Relaxed structures: IrPt23Ag8

A second Ir atom was put on Pt sites at different distances from the first, in Ir-doped Pt3Ag. All runs used one cell of 32 atoms, in which the atoms and the lattice relaxed.

IrPt23Ag8 (P4/mmm), relaxed in r2SCAN:
{"group": "P4/mmm", "cell": {"a": 7.932, "c": 7.925}, "sites": [["Ag", "4j", 0.2519, 0.2519, 0], ["Ag", "4k", 0.2485, 0.2485, 0.5], ["Ir", "1a", 0, 0, 0], ["Pt", "1b", 0, 0, 0.5], ["Pt", "1c", 0.5, 0.5, 0], ["Pt", "1d", 0.5, 0.5, 0.5], ["Pt", "2e", 0, 0.5, 0.5], ["Pt", "2f", 0, 0.5, 0], ["Pt", "8s", 0, 0.2474, 0.2456], ["Pt", "8t", 0.2489, 0.5, 0.2513]]}

IrPt23Ag8 (P4/mmm), relaxed in PBEsol:
{"group": "P4/mmm", "cell": {"a": 7.876, "c": 7.869}, "sites": [["Ag", "4j", 0.2513, 0.2513, 0], ["Ag", "4k", 0.2488, 0.2488, 0.5], ["Ir", "1a", 0, 0, 0], ["Pt", "1b", 0, 0, 0.5], ["Pt", "1c", 0.5, 0.5, 0], ["Pt", "1d", 0.5, 0.5, 0.5], ["Pt", "2e", 0, 0.5, 0.5], ["Pt", "2f", 0, 0.5, 0], ["Pt", "8s", 0, 0.2478, 0.2463], ["Pt", "8t", 0.2491, 0.5, 0.251]]}

IrPt11Ag4 (Amm2), close pair, relaxed in r2SCAN:
{"group": "Amm2", "cell": {"a": 7.936, "b": 11.203, "c": 11.199}, "sites": [["Ag", "4c", 0.2455, 0, 0.0019], ["Ag", "4c", 0.2526, 0, 0.5013], ["Ag", "8f", 0.2501, 0.2499, 0.2485], ["Ir", "4e", 0.5, 0.1193, 0.8754], ["Pt", "4c", 0.2521, 0, 0.2513], ["Pt", "4c", 0.254, 0, 0.7537], ["Pt", "4d", 0, 0.1241, 0.625], ["Pt", "4d", 0, 0.125, 0.3763], ["Pt", "4d", 0, 0.1254, 0.8739], ["Pt", "4d", 0, 0.1263, 0.1252], ["Pt", "4e", 0.5, 0.1238, 0.1217], ["Pt", "4e", 0.5, 0.1258, 0.6281], ["Pt", "4e", 0.5, 0.1284, 0.3744], ["Pt", "8f", 0.2543, 0.2482, 0.9973]]}

IrPt11Ag4 (Amm2), close pair, relaxed in PBEsol:
{"group": "Amm2", "cell": {"a": 7.88, "b": 11.122, "c": 11.122}, "sites": [["Ag", "4c", 0.2478, 0, 0.499], ["Ag", "4c", 0.2533, 0, 0.9986], ["Ag", "8f", 0.2497, 0.2499, 0.2511], ["Ir", "4d", 0, 0.12, 0.1245], ["Pt", "4c", 0.2469, 0, 0.2469], ["Pt", "4c", 0.2484, 0, 0.7489], ["Pt", "4d", 0, 0.1241, 0.8777], ["Pt", "4d", 0, 0.1256, 0.3724], ["Pt", "4d", 0, 0.128, 0.6256], ["Pt", "4e", 0.5, 0.1244, 0.3751], ["Pt", "4e", 0.5, 0.1251, 0.624], ["Pt", "4e", 0.5, 0.1253, 0.1258], ["Pt", "4e", 0.5, 0.126, 0.8748], ["Pt", "8f", 0.2465, 0.2485, 0.0022]]}

IrPt11Ag4 (P4/mmm), middle pair, relaxed in r2SCAN:
{"group": "P4/mmm", "cell": {"a": 7.939, "c": 3.948}, "sites": [["Ag", "4j", 0.2504, 0.2504, 0], ["Ir", "1a", 0, 0, 0], ["Pt", "1c", 0.5, 0.5, 0], ["Pt", "2f", 0, 0.5, 0], ["Pt", "4m", 0, 0.2451, 0.5], ["Pt", "4o", 0.248, 0.5, 0.5]]}

IrPt11Ag4 (P4/mmm), middle pair, relaxed in PBEsol:
{"group": "P4/mmm", "cell": {"a": 7.88, "c": 3.923}, "sites": [["Ag", "4j", 0.2501, 0.2501, 0], ["Ir", "1a", 0, 0, 0], ["Pt", "1c", 0.5, 0.5, 0], ["Pt", "2f", 0, 0.5, 0], ["Pt", "4m", 0, 0.2459, 0.5], ["Pt", "4o", 0.2485, 0.5, 0.5]]}

IrPt11Ag4 (Ama2), far pair, relaxed in r2SCAN:
{"group": "Ama2", "cell": {"a": 7.924, "b": 11.208, "c": 11.206}, "sites": [["Ag", "4a", 0, 0, 0.4988], ["Ag", "4a", 0, 0, 0.9981], ["Ag", "8c", 0.0029, 0.25, 0.2516], ["Ir", "4b", 0.25, 0.3755, 0.6262], ["Pt", "4a", 0, 0, 0.2458], ["Pt", "4a", 0, 0, 0.7488], ["Pt", "4b", 0.25, 0.1217, 0.124], ["Pt", "4b", 0.25, 0.1237, 0.3751], ["Pt", "4b", 0.25, 0.1262, 0.8749], ["Pt", "4b", 0.25, 0.1285, 0.626], ["Pt", "4b", 0.25, 0.3744, 0.8718], ["Pt", "4b", 0.25, 0.3748, 0.1237], ["Pt", "4b", 0.25, 0.3755, 0.3781], ["Pt", "8c", 0.0018, 0.2517, 0.5028]]}

IrPt11Ag4 (Ama2), far pair, relaxed in PBEsol:
{"group": "Ama2", "cell": {"a": 7.869, "b": 11.13, "c": 11.128}, "sites": [["Ag", "4a", 0, 0, 0.499], ["Ag", "4a", 0, 0, 0.9987], ["Ag", "8c", 0.0022, 0.2499, 0.2512], ["Ir", "4b", 0.25, 0.3754, 0.626], ["Pt", "4a", 0, 0, 0.2464], ["Pt", "4a", 0, 0, 0.7491], ["Pt", "4b", 0.25, 0.1222, 0.1242], ["Pt", "4b", 0.25, 0.124, 0.375], ["Pt", "4b", 0.25, 0.1259, 0.8749], ["Pt", "4b", 0.25, 0.1279, 0.6258], ["Pt", "4b", 0.25, 0.3745, 0.8722], ["Pt", "4b", 0.25, 0.3749, 0.124], ["Pt", "4b", 0.25, 0.3755, 0.3776], ["Pt", "8c", 0.0015, 0.2514, 0.5023]]}
